Relaxed structures: Co2Pd

Films of Co2Pd with (100) faces were cut to different thicknesses. Each has the bulk's composition, and bare surfaces. Indices refer to the conventional cell of the ordered crystal (Immm). On the cubic axes of the simpler crystal in which Co and Pd aren't told apart, (100) is of the type {110}. The in-plane lattice was held at the bulk's, and all atoms relaxed.

The (100) surface of Co2Pd (Immm), 3.9 Å film, spin-polarized, relaxed in PBEsol (VASP):
9
Lattice="7.9131 0 0 0 3.4964 0 0 0 15.5905" pbc="T T F"
Pd 0 1.748 6.468
Co 2.532 1.748 6.666
Co 5.381 1.748 6.666
Co 1.378 0 7.795
Pd 3.957 0 7.795
Co 6.535 0 7.795
Co 2.532 1.748 8.925
Co 5.381 1.748 8.925
Pd 0 1.748 9.123

The (100) surface of Co2Pd (Immm), 5.2 Å film, spin-polarized, relaxed in PBEsol (VASP):
12
Lattice="7.9131 0 0 0 3.4964 0 0 0 16.8857" pbc="T T F"
Pd 0 1.748 6.448
Co 2.506 1.748 6.74
Co 5.407 1.748 6.74
Pd 3.957 0 7.7
Co 1.352 0 7.752
Co 6.562 0 7.752
Co 2.605 1.748 9.134
Co 5.308 1.748 9.134
Pd 0 1.748 9.185
Co 1.451 0 10.146
Co 6.462 0 10.146
Pd 3.957 0 10.437

The (100) surface of Co2Pd (Immm), 6.5 Å film, spin-polarized, relaxed in PBEsol (VASP):
15
Lattice="7.9131 0 0 0 3.4964 0 0 0 18.1809" pbc="T T F"
Pd 0 1.748 6.476
Co 2.517 1.748 6.712
Co 5.396 1.748 6.712
Pd 3.957 0 7.703
Co 1.395 0 7.802
Co 6.518 0 7.802
Pd 0 1.748 9.09
Co 2.561 1.748 9.09
Co 5.352 1.748 9.09
Co 1.395 0 10.379
Co 6.518 0 10.379
Pd 3.957 0 10.478
Co 2.517 1.748 11.469
Co 5.396 1.748 11.469
Pd 0 1.748 11.705
